Computed properties of Ti3C2Si (Immm)

The starting structure is that of TiC (Fm-3m), with 1/3 of the C replaced by Si in one ordered arrangement.

We optimised the atoms and lattice with plane-wave r2SCAN, keeping the symmetry. For comparison we relaxed it with PBEsol and the machine-learned potential MACE-MPA-0.

Computing times, on virtual CPUs of a shared AMD EPYC server
Method | k-points | One run
r2SCAN | 12×12×12 | 94 s on 1 CPU
PBEsol | 12×12×12 | 61 s on 1 CPU
HSE06 | 10×10×10 | 52 s on 6 CPUs
HSE12s | 10×10×10 | 54 s on 6 CPUs
MACE-MPA-0 | n/a | under 1 s on 1 CPU
PBEsol+DMFT (w2dynamics) | 12×12×12 | not given
One run is the wall time to compute the 6-atom cell from scratch, at fixed geometry with those k-points, plus any analysis of its bands, orbitals and charges, which differs between methods. DMFT's k-points and times are for primitive cells, which can have fewer atoms, and one run covers its bands and all the iterations of its loop.

The formation energy's elemental references include diamond-cubic C. The density of states is a broadened average over interpolated bands, and can be 20% or more from the value at the Fermi level itself.

The crystal is orthorhombic (Immm). Its primitive cell in JSON:
{"lattice_angstrom": [[-3.0766, 0.0, 0.0], [0.0, 4.7538, 0.0], [1.5383, -2.3769, -4.9945]], "species": ["C", "C", "Si", "Ti", "Ti", "Ti"], "fractional": [[0.6629, 0.1629, 0.3259], [0.3371, 0.8371, 0.6741], [0.0, 0.5, 0.0], [0.0, 0.0, 0.0], [0.3033, 0.3033, 0.6065], [0.6967, 0.6967, 0.3935]]}

At 0 K, PBEsol finds no imaginary vibration at the zone centre.

Property | r2SCAN | PBEsol | MACE-MPA-0
Formation energy (eV/atom) | −0.629 | −0.575 | −0.550
Volume per atom (Å³) | 12.17 | 11.85 | 12.00
Bulk modulus (GPa) | n/a | 187 | 196
Density of states at E_F (states/eV per atom) | 0.20 | 0.22 | n/a
Shear modulus (GPa) | n/a | 94 | 99
Debye temperature from elasticity (K) | n/a | 662 | 678
Highest phonon at Γ (cm⁻¹) | n/a | 618 | 585

It has no band gap in r2SCAN, and the states at the Fermi level are mainly Ti d. It has none in HSE06 or HSE12s either. Dynamical mean-field theory (PBEsol+DMFT in w2dynamics; U = 3.7 eV and J = 0.57 eV on Ti d) describes the paramagnet at 600 K. Such results depend on U and J. The paramagnet is a Fermi liquid. It has a mass enhancement of 1.1 and no large unscreened d moment.

A sample of this composition has been made, with a cell that fits P63/mmc (Goc et al., 2021).